Computed properties of In2Ga4N3Sb3 (P3m1)

This crystal was built from In2Ga4As3Sb3 (P3m1; itself made from GaSb by substitution) by replacing As by N.

r2SCAN: meta-GGA DFT (our DFT code), gave the structure
PBEsol: plane-wave DFT (our DFT code), relaxed for itself
PET-OMat-S: machine-learned potential, relaxed for itself

Computing times, on virtual CPUs of a shared AMD EPYC server
Method | k-points | One run
r2SCAN (our DFT code) | 10×10×2 | 97 s on 1 CPU
PBEsol (our DFT code) | 10×10×2 | 62 s on 1 CPU
r2SCAN+SOC (our DFT code) | 10×10×2 | 2.6 min on 2 CPUs
HSE06 (VASP) | 6×6×1 | not given
PET-OMat-S | n/a | under 1 s on 1 CPU
One run is the wall time to compute the 12-atom cell from scratch, at fixed geometry with those k-points, plus any analysis of its bands, orbitals and charges, which differs between methods.

A machine-learned potential finds that this structure, once disturbed, distorts and gains at least 30 meV per atom. The density of states is a broadened average over interpolated bands, and can be 20% or more from the value at the Fermi level itself.

The crystal is trigonal (P3m1). Its primitive cell in fractional coordinates:
a, b, c = 3.871, 3.871, 19.359 Å; α, β, γ = 90°, 90°, 120°
Ga 0 0 0.9703
Ga 0.3333 0.6667 0.1677
Ga 0 0 0.5046
Ga 0.3333 0.6667 0.6284
N 0 0 0.4052
N 0.3333 0.6667 0.5292
N 0 0 0.871
In 0.6667 0.3333 0.377
In 0.6667 0.3333 0.8408
Sb 0.3333 0.6667 0.0335
Sb 0.6667 0.3333 0.2286
Sb 0.6667 0.3333 0.6935

Property | r2SCAN | PBEsol | PET-OMat-S
Formation energy (eV/atom) | 0.075 | 0.135 | 0.134
Volume per atom (Å³) | 20.93 | 20.67 | 21.58
Bulk modulus (GPa) | n/a | 72 | 60
Density of states within 0.4 eV of E_F (states/eV per atom) | 0.16 | 0.21 | n/a
Highest phonon at Γ (cm⁻¹) | 598 | 588 | 571

It has no band gap in r2SCAN.

At 0 K, r2SCAN finds no imaginary vibration at the zone centre, though PET-OMat-S finds it unstable, with imaginary vibration in a supercell of 48 atoms (down to 44i cm⁻¹). In r2SCAN it is unstable against its elements.